Monoclinic TaAsO from first principles

This crystal was modelled from TaNO (P21/c) by replacing N by As.

We optimised the atoms and lattice with plane-wave PBEsol in VASP, keeping the symmetry. For comparison we relaxed it with the machine-learned potential MACE-MPA-0.

Computing times, on virtual CPUs of a shared server
Method | k-points | One run
PBEsol (VASP) | 6×6×6 | 4.6 min on 2 CPUs
MACE-MPA-0 | n/a | under 1 s on 1 CPU
One run is the wall time to compute the 12-atom cell from scratch, at fixed geometry with those k-points, plus any analysis of its bands, orbitals and charges, which differs between methods.

The density of states is a broadened average over interpolated bands, and can be 20% or more from the value at the Fermi level itself.

Method | Formation energy (eV/atom) | Volume per atom (Å³) | Density of states within 0.4 eV of E_F (states/eV per atom)
PBEsol | −1.303 | 15.22 | 0.40
MACE-MPA-0 | −1.349 | 15.85 | n/a

It has no band gap in PBEsol, and the states at the Fermi level are mainly Ta d.

At 0 K, MACE-MPA-0 finds it unstable against strain.

data_TaAsO
_symmetry_space_group_name_H-M 'P21/c'
_symmetry_Int_Tables_number 14
_cell_length_a 6.091
_cell_length_b 5.643
_cell_length_c 5.391
_cell_angle_alpha 90
_cell_angle_beta 99.82
_cell_angle_gamma 90
loop_
_atom_site_label
_atom_site_fract_x
_atom_site_fract_y
_atom_site_fract_z
As1 0.5785 0.2585 0.014
O1 0.0281 0.3473 0.3321
Ta1 0.2156 0.1087 0.1968